Relaxed structures: ZnSe2

The crystal structure of ZnSe2 was changed from pyrite to octahedral (1T) or trigonal prismatic (2H). The composition was held, and the atoms and the lattice relaxed within each structure's symmetry.

ZnSe2 (Pa-3), relaxed in PBE+D3(BJ) (GPAW):
{"group": "Pa-3", "cell": {"a": 6.255}, "sites": [["Se", "8c", 0.11, 0.61, 0.89], ["Zn", "4a", 0, 0, 0]]}

ZnSe2 (P-3m1), unstable to distortion according to a learned potential, relaxed in PBE+D3(BJ) (GPAW):
{"group": "P-3m1", "cell": {"a": 3.781, "c": 4.725}, "sites": [["Se", "2d", "1/3", "2/3", 0.2889], ["Zn", "1a", 0, 0, 0]]}

ZnSe2 (P63/mmc), unstable to distortion according to a learned potential, relaxed in PBE+D3(BJ) (GPAW):
{"group": "P6_3/mmc", "cell": {"a": 3.646, "c": 10.493}, "sites": [["Se", "4f", "1/3", "2/3", 0.6075], ["Zn", "2c", "1/3", "2/3", 0.25]]}
